Relaxed structures from a DFT study of interstitial N in GeTe (R3m)

They can include metastable forms and reference structures, such as a clean host or a free molecule. Learned potentials proposed many of the starting structures, and made any amorphous part.

A periodic cell (Ge50NTe50, charge -3), relaxed in r2SCAN+rVV10:
101
Lattice="10.4285 -6.0209 -7.205 0 12.0418 -7.205 10.4285 6.0209 7.205" pbc="T T T"
Ge 10.429 3.594 -10.833
Ge 8.397 7.12 -10.83
Ge 12.925 7.392 -10.716
N 14.582 8.361 -10.224
Te 10.39 -1.125 -9.409
Te 12.493 2.389 -9.396
Te 8.346 2.456 -9.411
Te 6.255 6.035 -9.447
Te 4.188 9.641 -9.422
Te 8.283 9.692 -9.391
Te 10.406 6.05 -9.29
Te 14.601 5.628 -9.236
Te 12.212 9.877 -9.216
Te 16.978 9.866 -9.233
Ge 14.591 8.293 -8.208
Ge 10.478 1.127 -7.279
Ge 8.433 4.826 -7.346
Ge 6.263 8.402 -7.257
Ge 12.533 4.761 -7.184
Ge 10.45 8.31 -7.228
Ge 8.347 11.996 -7.25
Ge 12.528 12.037 -7.204
Ge 16.714 12.022 -7.218
Te 10.473 -3.532 -5.79
Te 12.526 0.037 -5.793
Te 8.357 0.081 -5.789
Te 6.269 3.656 -5.795
Te 10.41 3.661 -5.776
Te 4.187 7.227 -5.801
Te 8.317 7.269 -5.759
Te 12.54 7.256 -5.817
Te 16.686 7.257 -5.815
Te 2.148 10.885 -5.814
Te 6.241 10.872 -5.818
Te 14.613 10.879 -5.834
Te 18.816 10.891 -5.76
Te 14.614 3.637 -5.721
Te 10.418 10.893 -5.745
Ge 10.546 6.026 -3.818
Ge 18.686 6.031 -3.825
Ge 14.622 13.082 -3.835
Ge 6.232 -1.272 -3.695
Ge 10.277 -1.175 -3.671
Ge 4.194 2.381 -3.735
Ge 8.358 2.417 -3.687
Ge 2.059 5.935 -3.673
Ge 6.325 5.944 -3.674
Ge 14.624 5.957 -3.696
Ge 4.195 9.35 -3.679
Ge 12.532 9.571 -3.669
Ge 16.714 9.57 -3.68
Ge 14.59 -1.792 -3.572
Ge 16.669 2.348 -3.627
Ge 12.57 2.358 -3.628
Ge 8.39 9.627 -3.619
Ge 10.408 13.141 -3.625
Ge 5.785 13.423 -3.551
Te 2.1 1.279 -2.219
Te 6.272 1.278 -2.233
Te 10.4 1.315 -2.186
Te 18.822 1.31 -2.178
Te 4.187 4.888 -2.209
Te 8.417 4.901 -2.207
Te 12.528 4.896 -2.228
Te 16.703 4.891 -2.231
Te 6.307 8.413 -2.185
Te 10.457 8.483 -2.196
Te 14.62 8.471 -2.194
Te 12.547 12.059 -2.242
Te 10.506 15.715 -2.166
Te 14.611 1.285 -2.126
Te 8.384 12.074 -2.104
Ge 6.363 3.593 -0.255
Ge 4.205 -0.114 -0.189
Ge 2.03 3.596 -0.231
Ge 10.368 10.851 -0.157
Ge 14.621 3.518 -0.137
Ge 10.406 3.572 -0.067
Ge 18.838 3.567 -0.061
Ge 8.332 7.153 -0.067
Ge 4.195 7.145 -0.045
Ge 12.54 7.213 -0.037
Ge 16.682 7.208 -0.038
Ge 14.612 10.728 -0.044
Ge 6.27 10.787 0.013
Ge 8.351 14.334 -0.029
Ge 12.55 14.435 -0.049
Ge 10.477 18.012 -0.047
Te 4.211 2.491 1.059
Te 8.335 2.486 1.399
Te 12.526 2.526 1.425
Te 16.705 2.518 1.421
Te 6.279 6.05 1.407
Te 10.442 6.101 1.421
Te 14.608 6.104 1.418
Te 8.387 9.682 1.422
Te 12.515 9.681 1.408
Te 10.479 13.299 1.437
Ge 12.564 4.752 3.531
Ge 10.457 8.431 3.528
Ge 8.512 4.838 3.551

A periodic cell (Ge50NTe50, charge -1), relaxed in r2SCAN+rVV10:
101
Lattice="10.4285 -6.0209 -7.205 0 12.0418 -7.205 10.4285 6.0209 7.205" pbc="T T T"
Ge 10.383 3.553 -10.763
Ge 8.345 7.17 -10.801
Ge 12.476 7.199 -10.839
Te 14.578 6.113 -9.359
Te 8.348 2.51 -9.258
Te 12.508 2.494 -9.315
Te 6.26 6.106 -9.319
Te 10.429 6.101 -9.326
Te 4.166 9.7 -9.328
Te 8.35 9.701 -9.326
Te 12.529 9.712 -9.33
Te 16.681 9.703 -9.32
Te 10.53 -1.142 -9.139
Ge 16.455 4.906 -7.366
Ge 8.339 4.687 -7.272
Ge 10.425 1.142 -7.185
Ge 12.497 4.754 -7.193
Ge 6.274 8.406 -7.158
Ge 10.438 8.39 -7.182
Ge 14.615 8.399 -7.189
Ge 8.339 12.001 -7.172
Ge 12.53 12.025 -7.191
Ge 16.703 11.981 -7.221
Te 10.447 -3.576 -5.697
Te 8.344 0.039 -5.717
Te 12.532 0.067 -5.723
Te 6.264 3.664 -5.728
Te 10.433 3.682 -5.714
Te 14.593 3.696 -5.733
Te 4.17 7.297 -5.707
Te 8.355 7.312 -5.713
Te 12.524 7.302 -5.715
Te 16.675 7.274 -5.716
Te 2.106 10.898 -5.708
Te 6.261 10.919 -5.712
Te 10.449 10.919 -5.714
Te 14.592 10.908 -5.712
Te 18.774 10.873 -5.722
Ge 18.873 5.541 -3.674
Ge 8.323 9.575 -3.682
Ge 6.249 13.186 -3.653
Ge 14.639 13.209 -3.655
Ge 6.26 -1.261 -3.596
Ge 10.444 -1.259 -3.6
Ge 14.603 -1.258 -3.6
Ge 8.353 2.295 -3.639
Ge 12.515 2.332 -3.625
Ge 6.258 5.932 -3.633
Ge 10.45 5.927 -3.642
Ge 14.62 5.954 -3.573
Ge 4.16 9.586 -3.631
Ge 12.563 9.583 -3.65
Ge 10.453 13.205 -3.644
Ge 4.144 2.297 -3.548
Ge 16.741 2.408 -3.519
Ge 2.092 5.963 -3.536
Ge 16.732 9.6 -3.537
Te 8.35 4.783 -2.193
Te 6.253 8.501 -2.164
Te 10.455 8.505 -2.195
Te 8.355 12.115 -2.161
Te 12.55 12.132 -2.163
Te 6.267 1.241 -2.13
Te 10.448 1.251 -2.144
Te 14.621 1.275 -2.116
Te 4.192 4.868 -2.106
Te 12.511 4.871 -2.132
Te 14.62 8.504 -2.108
Te 10.428 15.727 -2.106
Te 2.11 1.254 -2.017
Te 18.737 1.254 -2.007
Te 16.637 4.855 -2.031
Ge 10.59 10.838 -0.265
Ge 8.331 6.981 -0.165
Ge 4.078 0.005 -0.079
Ge 2.085 3.489 -0.015
Ge 18.779 3.512 0.021
Ge 6.252 3.56 0.029
Ge 10.453 3.586 0.016
Ge 14.633 3.555 -0.034
Ge 16.679 7.144 0.018
Ge 4.176 7.163 -0.025
Ge 12.498 7.184 -0.02
Ge 14.611 10.765 0.01
Ge 8.348 14.358 0
Ge 12.503 14.38 0.019
Ge 10.442 17.983 0.012
Te 8.316 9.645 0.848
Te 10.389 6.113 1.448
Te 12.477 9.707 1.447
Te 4.189 2.461 1.521
Te 8.355 2.498 1.494
Te 12.526 2.482 1.499
Te 16.681 2.463 1.496
Te 6.268 6.087 1.451
Te 14.577 6.082 1.487
Te 10.415 13.254 1.477
N 8.646 9.772 2.832
Ge 10.111 8.66 3.507
Ge 8.339 4.782 3.645
Ge 12.526 4.806 3.658

A periodic cell (Ge50NTe50, atomic moments summing to 0.7 μB), relaxed in r2SCAN+rVV10:
101
Lattice="10.4285 -6.0209 -7.205 0 12.0418 -7.205 10.4285 6.0209 7.205" pbc="T T T"
Ge 12.41 6.768 -11.086
Ge 10.745 3.801 -10.994
Ge 8.253 7.228 -10.636
N 11.104 5.573 -10.382
Te 12.575 2.444 -9.35
Te 8.428 2.579 -9.394
Te 14.595 6.025 -9.375
Te 4.135 9.697 -9.385
Te 16.652 9.676 -9.353
Te 10.414 -1.134 -9.347
Te 6.147 6.081 -9.321
Te 12.439 9.61 -9.32
Te 8.265 9.733 -9.333
Te 10.032 6.231 -8.796
Ge 12.525 11.959 -7.286
Ge 16.689 11.965 -7.252
Ge 10.421 1.111 -7.232
Ge 8.26 4.591 -7.168
Ge 12.438 4.765 -7.223
Ge 6.237 8.366 -7.228
Ge 14.61 8.362 -7.237
Ge 8.35 12.045 -7.185
Ge 10.504 8.55 -7.101
Te 2.149 10.843 -5.968
Te 8.329 0.034 -5.764
Te 14.543 3.674 -5.777
Te 4.143 7.241 -5.773
Te 8.306 7.282 -5.755
Te 16.668 7.281 -5.756
Te 6.257 10.905 -5.755
Te 14.582 10.883 -5.771
Te 18.753 10.874 -5.774
Te 10.412 -3.589 -5.736
Te 12.489 0.029 -5.739
Te 10.389 3.623 -5.716
Te 12.517 7.281 -5.723
Te 10.431 11.028 -5.674
Te 6.14 3.594 -5.65
Ge 6.213 -1.243 -3.664
Ge 14.552 13.189 -3.661
Ge 10.426 -1.292 -3.607
Ge 14.533 -1.304 -3.579
Ge 12.509 2.331 -3.629
Ge 16.656 2.35 -3.638
Ge 4.153 2.369 -3.624
Ge 8.351 2.357 -3.638
Ge 6.271 5.945 -3.644
Ge 10.425 5.949 -3.637
Ge 2.086 5.995 -3.61
Ge 14.605 5.96 -3.614
Ge 18.785 6.026 -3.594
Ge 8.339 9.548 -3.634
Ge 12.512 9.522 -3.63
Ge 4.235 9.553 -3.598
Ge 16.72 9.579 -3.619
Ge 6.225 13.16 -3.615
Ge 10.399 13.211 -3.602
Te 6.233 1.263 -2.154
Te 18.721 1.265 -2.15
Te 8.327 4.856 -2.158
Te 12.499 4.856 -2.157
Te 10.41 8.436 -2.168
Te 14.593 8.466 -2.152
Te 8.322 12.076 -2.152
Te 12.487 12.064 -2.168
Te 14.579 1.243 -2.148
Te 2.038 1.258 -2.144
Te 10.413 1.256 -2.149
Te 4.16 4.866 -2.143
Te 16.692 4.874 -2.141
Te 6.278 8.453 -2.13
Te 10.385 15.738 -2.147
Ge 4.291 -0.008 -0.127
Ge 16.695 7.158 -0.051
Ge 6.219 10.798 -0.054
Ge 12.515 14.254 -0.127
Ge 2.071 3.524 -0.02
Ge 18.778 3.532 -0.019
Ge 6.224 3.578 -0.039
Ge 10.424 3.576 -0.033
Ge 14.607 3.559 -0.006
Ge 4.124 7.168 -0.021
Ge 8.302 7.187 0.008
Ge 12.502 7.173 -0.031
Ge 14.555 10.742 0.022
Ge 10.378 10.773 -0.021
Ge 8.321 14.408 -0.042
Te 4.167 2.442 1.439
Te 12.498 2.473 1.442
Te 14.588 6.069 1.438
Te 10.414 13.241 1.367
Te 16.68 2.448 1.462
Te 8.324 2.501 1.45
Te 6.207 6.081 1.471
Te 10.407 6.086 1.46
Te 8.287 9.695 1.462
Te 12.453 9.659 1.466
Ge 8.305 4.771 3.572
Ge 12.475 4.768 3.558
Ge 10.405 8.376 3.586
Ge 10.395 5.967 7.124

A periodic cell (Ge50NTe50, charge -3), relaxed in r2SCAN+rVV10:
101
Lattice="10.4285 -6.0209 -7.205 0 12.0418 -7.205 10.4285 6.0209 7.205" pbc="T T T"
Ge 10.421 3.66 -10.824
Ge 8.391 7.184 -10.831
Ge 12.973 7.471 -10.75
N 14.614 8.427 -10.206
Te 10.402 -1.178 -9.419
Te 12.497 2.339 -9.401
Te 8.334 2.397 -9.426
Te 6.256 5.997 -9.437
Te 4.185 9.58 -9.43
Te 8.286 9.632 -9.402
Te 10.414 6.003 -9.311
Te 14.615 5.631 -9.248
Te 12.199 9.825 -9.23
Te 17.029 9.822 -9.233
Ge 14.616 8.401 -8.195
Ge 8.393 -2.407 -7.25
Ge 10.467 1.177 -7.251
Ge 8.428 4.856 -7.346
Ge 6.261 8.46 -7.263
Ge 12.505 4.819 -7.203
Ge 10.436 8.406 -7.209
Te 10.461 -3.591 -5.804
Te 8.338 0.019 -5.798
Te 12.517 -0.028 -5.802
Te 6.267 3.603 -5.798
Te 10.409 3.592 -5.775
Te 4.187 7.198 -5.808
Te 8.322 7.204 -5.779
Te 12.53 7.223 -5.826
Te 16.704 7.226 -5.824
Te 2.128 10.839 -5.814
Te 6.238 10.836 -5.814
Te 10.421 10.846 -5.751
Te 14.617 10.83 -5.816
Te 18.808 10.847 -5.756
Te 14.616 3.588 -5.747
Ge 10.535 6.078 -3.806
Ge 18.695 6.076 -3.806
Ge 14.614 13.11 -3.834
Ge 6.221 -1.224 -3.682
Ge 10.274 -1.096 -3.662
Ge 4.193 2.413 -3.74
Ge 8.353 2.46 -3.673
Ge 2.063 5.989 -3.678
Ge 6.31 5.991 -3.68
Ge 14.615 6.013 -3.679
Ge 4.183 9.417 -3.687
Ge 12.525 9.626 -3.679
Ge 16.706 9.629 -3.68
Ge 12.584 2.406 -3.616
Ge 16.647 2.406 -3.616
Ge 8.38 9.679 -3.62
Ge 10.414 13.203 -3.626
Ge 5.823 13.494 -3.551
Ge 14.613 -1.724 -3.54
Te 2.108 1.208 -2.224
Te 6.272 1.207 -2.22
Te 10.407 1.264 -2.181
Te 18.827 1.267 -2.187
Te 4.19 4.818 -2.219
Te 8.402 4.843 -2.216
Te 12.537 4.841 -2.22
Te 16.692 4.841 -2.22
Te 6.303 8.361 -2.198
Te 10.466 8.419 -2.219
Te 14.616 8.426 -2.196
Te 12.547 12.018 -2.232
Te 10.516 15.651 -2.198
Te 14.616 1.237 -2.1
Te 8.389 12.021 -2.111
Ge 4.183 -0.093 -0.225
Ge 2.033 3.65 -0.205
Ge 6.336 3.65 -0.205
Ge 14.61 3.528 -0.142
Ge 12.562 7.245 -0.05
Ge 16.663 7.247 -0.05
Ge 14.618 10.785 -0.055
Ge 10.374 10.875 -0.141
Ge 12.538 14.479 -0.056
Ge 8.337 0.017 -0.043
Ge 12.539 0.008 0.001
Ge 16.685 0.009 -0.003
Ge 10.401 3.612 -0.045
Ge 4.184 7.198 -0.04
Ge 8.328 7.196 -0.047
Ge 6.299 10.844 0.001
Ge 8.366 14.427 -0.007
Te 4.187 2.398 1.069
Te 8.336 2.429 1.407
Te 12.524 2.451 1.432
Te 16.699 2.452 1.432
Te 6.278 5.995 1.404
Te 10.458 6.038 1.406
Te 14.615 6.031 1.411
Te 8.392 9.61 1.43
Te 12.54 9.623 1.403
Te 10.481 13.222 1.427
Ge 12.578 4.797 3.522
Ge 8.527 4.922 3.545
Ge 10.453 8.483 3.531
Ge 10.461 6.039 7.153

A periodic cell (Ge50NTe50, charge -1), relaxed in r2SCAN+rVV10:
101
Lattice="10.4285 -6.0209 -7.205 0 12.0418 -7.205 10.4285 6.0209 7.205" pbc="T T T"
Ge 10.424 6.005 -14.397
Ge 10.376 3.623 -10.751
Ge 8.341 7.23 -10.795
Ge 12.475 7.258 -10.837
Te 14.563 6.054 -9.373
Te 12.519 2.43 -9.323
Te 6.265 6.043 -9.317
Te 10.428 6.046 -9.333
Te 4.19 9.633 -9.319
Te 8.353 9.638 -9.338
Te 12.52 9.646 -9.344
Te 16.684 9.637 -9.33
Te 10.508 -1.152 -9.16
Te 8.354 2.454 -9.245
Ge 16.478 4.952 -7.351
Ge 8.334 4.713 -7.291
Ge 8.339 -2.416 -7.185
Ge 6.253 1.208 -7.189
Ge 10.418 1.216 -7.196
Ge 4.165 4.814 -7.184
Ge 12.496 4.825 -7.179
Ge 2.077 8.422 -7.18
Ge 10.418 8.438 -7.163
Ge 14.616 8.449 -7.181
Ge 6.286 8.453 -7.15
Ge 8.34 12.047 -7.164
Ge 12.535 12.058 -7.181
Te 10.435 -3.619 -5.73
Te 8.347 0.01 -5.724
Te 12.532 0.009 -5.739
Te 6.263 3.617 -5.731
Te 10.429 3.633 -5.711
Te 14.603 3.631 -5.748
Te 4.182 7.227 -5.716
Te 8.357 7.23 -5.714
Te 12.523 7.239 -5.717
Te 16.687 7.213 -5.733
Te 2.089 10.837 -5.731
Te 14.61 10.846 -5.711
Te 18.772 10.814 -5.735
Te 6.265 10.859 -5.715
Te 10.455 10.859 -5.714
Ge 18.845 5.604 -3.706
Ge 8.323 9.609 -3.686
Ge 6.256 -1.207 -3.589
Ge 10.439 -1.201 -3.601
Ge 14.601 -1.2 -3.599
Ge 8.348 2.343 -3.636
Ge 12.52 2.4 -3.607
Ge 6.263 6.005 -3.623
Ge 10.428 5.996 -3.638
Ge 14.612 6.02 -3.56
Ge 4.163 9.643 -3.621
Ge 12.541 9.636 -3.616
Ge 6.254 13.257 -3.624
Ge 10.439 13.271 -3.616
Ge 14.634 13.272 -3.629
Ge 4.14 2.365 -3.548
Ge 16.76 2.466 -3.531
Ge 2.087 6.031 -3.545
Ge 16.736 9.649 -3.532
Te 8.355 4.757 -2.175
Te 6.263 8.426 -2.164
Te 10.445 8.431 -2.18
Te 8.359 12.052 -2.176
Te 12.572 12.077 -2.175
Te 6.273 1.189 -2.132
Te 10.446 1.194 -2.144
Te 14.634 1.223 -2.143
Te 4.194 4.809 -2.125
Te 12.511 4.806 -2.137
Te 14.616 8.437 -2.113
Te 10.442 15.667 -2.114
Te 2.121 1.198 -2.049
Te 18.755 1.183 -2.038
Te 16.644 4.823 -2.034
Ge 10.576 10.913 -0.217
Ge 4.08 0.041 -0.075
Ge 8.354 6.967 -0.15
Ge 16.693 -0.001 -0.008
Ge 2.093 3.589 0.001
Ge 6.245 3.602 0.025
Ge 10.454 3.618 0.024
Ge 14.604 3.62 -0.009
Ge 4.17 7.228 -0.013
Ge 12.507 7.242 -0.01
Ge 8.351 14.419 -0.006
Te 8.326 9.619 0.856
Te 12.477 9.648 1.449
Te 4.187 2.401 1.494
Te 8.356 2.417 1.492
Te 12.525 2.41 1.496
Te 16.688 2.409 1.472
Te 6.27 6.016 1.455
Te 10.424 6.024 1.462
Te 14.585 6.031 1.47
Te 10.42 13.192 1.455
N 8.595 9.799 2.848
Ge 10.089 8.723 3.505
Ge 8.345 4.839 3.65
Ge 12.544 4.862 3.672

A periodic cell (Ge25NTe25, charge -1), relaxed in r2SCAN+rVV10:
51
Lattice="0 0 -10.8076 10.4285 6.0209 -3.6025 0 -12.0418 -3.6025" pbc="T T T"
Ge 8.272 -4.98 -14.569
Ge 10.076 -0.955 -14.278
Ge 8.383 1.92 -14.283
N 9.326 0.555 -13.117
Te 0.025 -9.609 -12.995
Te 4.165 -9.612 -12.956
Te 2.097 -5.975 -13.005
Te 6.272 -6.037 -12.97
Te 8.249 -2.513 -12.964
Te 4.221 -2.378 -13.044
Te 6.11 1.168 -12.955
Te 8.392 4.752 -12.9
Ge 2.198 -3.567 -11.358
Ge 8.312 -0.033 -11.384
Ge 8.225 -7.287 -11.065
Ge 2.017 -10.824 -10.981
Ge 6.254 -3.648 -10.858
Ge 10.356 -3.63 -10.916
Ge 4.142 0.002 -10.85
Ge 6.195 3.56 -10.934
Ge 4.128 -7.258 -10.835
Ge 10.344 3.698 -10.835
Te 8.36 2.413 -9.379
Te 0.043 -11.929 -9.313
Te 2.047 -8.335 -9.296
Te 4.252 -4.8 -9.339
Te 8.356 -4.817 -9.347
Te 6.249 -1.207 -9.32
Te 2.129 -1.141 -9.322
Te 0.674 -4.392 -9.189
Ge 4.004 -9.627 -7.351
Ge 6.236 -6.108 -7.381
Ge 8.294 -2.453 -7.384
Ge 4.249 -2.365 -7.39
Ge 6.204 1.166 -7.376
Ge 2.11 -6.105 -7.257
Te 2.076 -10.81 -5.756
Te 0.011 -7.186 -5.788
Te 6.302 -3.608 -5.779
Te 4.196 0.036 -5.77
Te 8.345 0.007 -5.831
Te 6.287 3.628 -5.797
Te 4.272 -7.232 -5.72
Te 2.137 -3.569 -5.695
Ge 6.194 -1.257 -3.911
Ge 1.986 -8.515 -3.847
Ge 0.032 -4.795 -3.816
Ge 4.064 -4.827 -3.779
Ge 2.023 -1.293 -3.767
Ge 10.376 5.991 -3.622
Te 0.039 -2.412 -2.19

A periodic cell (Ge25NTe25, charge -1), relaxed in r2SCAN+rVV10:
51
Lattice="0 0 -10.8076 10.4285 6.0209 -3.6025 0 -12.0418 -3.6025" pbc="T T T"
Ge 8.384 -4.848 -14.523
Ge 6.073 -8.455 -14.356
Ge 8.325 2.332 -14.265
Te 2.123 -5.997 -12.979
Te 4.179 -2.392 -12.973
Te 8.37 -2.424 -13.008
Te 0.047 -9.579 -12.926
Te 6.254 -6.024 -12.919
Te 6.266 1.113 -12.91
Te 8.242 4.457 -12.474
Ge 0.006 -7.273 -10.922
Ge 4.269 -7.212 -10.909
Ge 6.186 -3.548 -10.932
Ge 8.337 -0.004 -10.879
Ge 2.1 -3.643 -10.845
Ge 4.115 -0.056 -10.816
Te 8.427 -4.699 -9.591
Te 4.205 -4.77 -9.384
Te 2.006 -1.198 -9.369
Te 2.161 -8.422 -9.349
Te 0.068 -4.879 -9.294
Te 6.282 -1.186 -9.347
Te 8.35 2.376 -9.322
Te 4.12 2.367 -9.243
Ge 6.928 -5.872 -7.527
Ge 10.332 -5.849 -7.477
Ge 0.186 -9.537 -7.425
Ge 8.4 4.815 -7.351
Ge 0.059 -2.458 -7.275
Ge 4.188 -2.414 -7.283
Ge 2.097 1.188 -7.263
Ge 6.261 1.252 -7.29
Ge 2.161 -6.049 -7.191
Ge 8.398 -2.352 -7.209
N 8.616 -6.31 -6.805
Te 2.163 -10.79 -5.829
Te 0.083 -7.216 -5.759
Te 6.341 -3.595 -5.787
Te 6.331 3.652 -5.775
Te 4.229 -7.25 -5.668
Te 2.213 -3.63 -5.712
Te 0.046 -0.02 -5.743
Te 4.211 0.025 -5.738
Te 8.406 0.051 -5.741
Ge 2.186 -8.337 -3.775
Ge 0.017 -4.77 -3.684
Ge 4.173 -4.843 -3.698
Ge 6.237 -1.25 -3.697
Ge 2.095 -1.183 -3.712
Ge 4.204 2.427 -3.695
Te 0.045 -2.341 -2.18

A periodic cell (Ge25NTe25, charge +1), relaxed in HSE06:
51
Lattice="0 0 -10.8076 10.4285 6.0209 -3.6025 0 -12.0418 -3.6025" pbc="T T T"
Ge 6.238 -8.411 -14.449
Ge 10.364 -1.266 -14.433
Ge 8.164 -4.744 -14.238
Te 0.037 -9.658 -12.972
Te 4.196 -9.609 -12.994
Te 4.137 -2.348 -13.005
Te 6.254 1.294 -12.99
Te 8.383 4.835 -12.961
Te 2.087 -6.027 -12.946
Te 6.124 -5.975 -12.87
Te 8.247 -2.282 -12.897
Te 9.984 -5.775 -12.378
Ge 2.104 -3.772 -10.9
Ge 4.298 0.031 -10.925
Ge 4.079 -7.317 -10.765
Ge 6.224 -3.638 -10.819
Ge 8.317 0.116 -10.749
Te 2.184 -1.219 -9.528
Te 1.978 -8.58 -9.356
Te 0.047 -4.861 -9.409
Te 8.344 -4.812 -9.379
Te 4.18 -4.851 -9.323
Te 6.29 -1.161 -9.328
Te 8.401 2.591 -9.326
Ge 0.23 -2.155 -7.415
Ge 1.986 0.743 -7.416
Ge 4.16 -9.601 -7.267
Ge 2.071 -6.04 -7.285
Ge 6.315 -6.015 -7.272
Ge 10.426 -6.014 -7.295
Ge 6.266 1.178 -7.25
Ge 4.218 -2.456 -7.223
Ge 8.384 -2.437 -7.24
Ge 10.405 1.207 -7.215
Ge 0.13 -9.46 -7.115
Ge 8.246 4.649 -7.119
N 0.646 -0.408 -6.719
Te 4.217 -7.175 -5.778
Te 2.116 -3.63 -5.794
Te 8.345 0.002 -5.763
Te 0.003 -7.026 -5.674
Te 6.314 -3.583 -5.743
Te 4.195 -0.01 -5.746
Te 10.416 3.633 -5.686
Te 6.157 3.552 -5.617
Ge 4.096 -4.834 -3.655
Ge 6.19 -1.173 -3.696
Ge 8.384 2.455 -3.657
Ge 2.073 -8.479 -3.64
Ge 2.036 -1.197 -3.635
Te 2.12 1.208 -2.114

A periodic cell (Ge25NTe25, net moment 1 μB), relaxed in HSE06:
51
Lattice="0 0 -10.8076 10.4285 6.0209 -3.6025 0 -12.0418 -3.6025" pbc="T T T"
Ge 6.246 -8.426 -14.441
Ge 10.375 -1.249 -14.421
Ge 8.195 -4.768 -14.23
Te 0.035 -9.652 -12.977
Te 2.079 -6.032 -12.953
Te 4.137 -2.364 -12.994
Te 6.265 1.272 -12.957
Te 8.374 4.835 -12.966
Te 6.14 -5.978 -12.87
Te 8.265 -2.304 -12.884
Te 10.019 -5.822 -12.398
Ge 4.3 0.056 -10.951
Ge 2.087 -3.766 -10.907
Ge 4.074 -7.302 -10.761
Ge 6.224 -3.633 -10.819
Ge 8.327 0.104 -10.758
Te 2.186 -1.216 -9.547
Te 0.029 -4.859 -9.401
Te 8.321 -4.816 -9.357
Te 4.196 2.423 -9.38
Te 2.006 -8.542 -9.337
Te 4.171 -4.841 -9.322
Te 6.283 -1.149 -9.331
Te 8.391 2.548 -9.327
Te 6.147 -8.483 -9.209
Ge 0.293 -2.116 -7.447
Ge 2.022 0.794 -7.443
Ge 2.072 -6.04 -7.272
Ge 6.296 -6.035 -7.266
Ge 10.418 -6.008 -7.303
Ge 6.278 1.19 -7.262
Ge 4.149 -9.61 -7.241
Ge 0.072 -9.464 -7.159
Ge 4.216 -2.443 -7.208
Ge 8.372 -2.439 -7.246
Ge 10.391 1.204 -7.228
Ge 8.218 4.646 -7.138
N 0.71 -0.391 -6.749
Te 2.124 -3.609 -5.774
Te 8.345 -0.001 -5.755
Te 2.086 -10.817 -5.717
Te 4.197 -7.189 -5.745
Te 0.011 -7.047 -5.666
Te 6.307 -3.59 -5.731
Te 4.205 -0.001 -5.747
Te 10.403 3.626 -5.692
Ge 2.08 -8.477 -3.656
Ge 4.097 -4.831 -3.654
Ge 6.19 -1.187 -3.681
Ge 8.359 2.455 -3.654
Ge 2.023 -1.2 -3.636

A periodic cell (Ge25NTe25, charge -1), relaxed in HSE06:
51
Lattice="0 0 -10.8076 10.4285 6.0209 -3.6025 0 -12.0418 -3.6025" pbc="T T T"
Ge 8.398 -5.107 -14.603
Te 8.36 -2.438 -13.569
Te 0.089 -9.624 -12.979
Te 2.201 -5.994 -12.995
Te 6.353 -6.019 -12.954
Te 4.257 -2.388 -12.955
Te 6.349 1.181 -12.973
Te 8.409 4.713 -12.985
N 8.682 -2.252 -11.595
Ge 0.154 -7.177 -11.126
Ge 4.096 -0.012 -10.955
Ge 2.044 -10.795 -10.922
Ge 4.17 -7.28 -10.877
Ge 2.073 -3.648 -10.877
Ge 10.085 -3.342 -10.912
Ge 8.439 -0.49 -10.915
Ge 6.302 3.599 -10.778
Ge 10.415 3.604 -10.806
Ge 6.319 -3.622 -10.682
Te 2.117 -8.406 -9.387
Te 0.074 -4.859 -9.388
Te 2.147 -1.217 -9.378
Te 4.236 -4.821 -9.292
Te 4.269 2.403 -9.294
Te 8.355 -4.831 -9.203
Te 6.287 -1.248 -9.208
Te 8.441 2.484 -9.237
Ge 8.292 -2.478 -7.353
Ge 8.331 4.698 -7.35
Ge 6.268 -6.036 -7.301
Ge 4.201 -2.449 -7.303
Ge 6.233 1.194 -7.266
Ge 2.137 -6.031 -7.163
Te 6.29 -3.633 -5.77
Te 0.06 0.033 -5.764
Te 4.148 0.048 -5.781
Te 8.428 0.013 -5.776
Te 6.312 3.61 -5.774
Te 4.252 -7.229 -5.691
Te 2.158 -3.599 -5.69
Te 0.165 -7.169 -5.539
Ge 4.198 -4.843 -3.752
Ge 6.068 -1.072 -3.797
Ge 2.141 -8.481 -3.678
Ge 0.02 -4.803 -3.678
Ge 8.396 2.291 -3.718
Ge 2.134 -1.219 -3.571
Ge 4.191 2.34 -3.605
Te 0.083 -2.38 -2.086
Te 2.232 1.191 -2.033
Ge 0.015 -0.078 -0.058

A periodic cell (Ge25NTe25, charge -3), relaxed in HSE06:
51
Lattice="0 0 -10.8076 10.4285 6.0209 -3.6025 0 -12.0418 -3.6025" pbc="T T T"
Ge 10.206 -1.122 -14.514
Ge 8.311 -4.897 -14.401
Ge 6.22 -1.232 -14.381
Te 0.089 -9.573 -12.953
Te 2.113 -6.031 -13.002
Te 6.273 -6.046 -12.984
Te 8.449 4.876 -12.962
Te 4.191 -2.456 -12.896
Te 8.344 -2.429 -12.903
Te 6.314 1.227 -12.95
Ge 6.359 3.67 -11.089
Ge 4.195 -0.097 -10.992
Ge 8.214 0.054 -11.006
Ge 4.14 -7.818 -10.806
Ge 6.191 -3.612 -10.773
Ge 10.41 -3.616 -10.789
Ge 2.123 -3.549 -10.802
Ge 10.347 3.62 -10.798
Te 4.301 2.48 -9.729
Te 6.264 -1.179 -9.4
Te 8.331 2.434 -9.381
Te 0.046 -4.763 -9.279
Te 4.189 -4.81 -9.25
Te 8.347 -4.795 -9.258
Te 2.184 -1.16 -9.347
Te 10.4 -1.165 -9.293
Te 10.413 6.009 -9.178
Te 1.776 -8.269 -9.093
Ge 4.133 -2.647 -7.309
Ge 8.522 4.919 -7.33
Ge 2.044 -6.039 -7.177
Ge 6.284 -6.001 -7.222
Ge 8.418 -2.41 -7.199
Ge 10.397 1.143 -7.171
Ge 5.731 1.472 -7.204
Ge 2.417 1.395 -7.021
N 4.086 2.357 -6.663
Te 4.22 -7.191 -5.747
Te 2.071 -3.605 -5.699
Te 6.33 -3.602 -5.675
Te 8.36 0.007 -5.647
Te 6.507 3.755 -5.565
Te 4.155 -0.35 -5.493
Ge 4.122 2.377 -4.621
Ge 2.015 -8.364 -3.787
Ge 4.155 -4.958 -3.801
Ge 2.075 -1.22 -3.586
Ge 8.374 2.418 -3.62
Te 0.02 -2.42 -2.056
Te 2.085 1.201 -2.12
Ge 0.16 0.089 -0.191
